Relaxed structures: PtS2

In a sheet of PtS2, every Pt atom was replaced by Zr or Hf. Each began in the structure of PtS2, and the atoms and the in-plane lattice relaxed within its symmetry.

A sheet of HfS2, held on the lattice of PtS2, relaxed in PBE (Quantum ESPRESSO):
3
Lattice="3.5728 0 0 -1.7864 3.0941 0 0 0 15.4104" pbc="T T F"
S 1.786 1.031 6.225
Hf 0 0 7.705
S 0 2.063 9.185
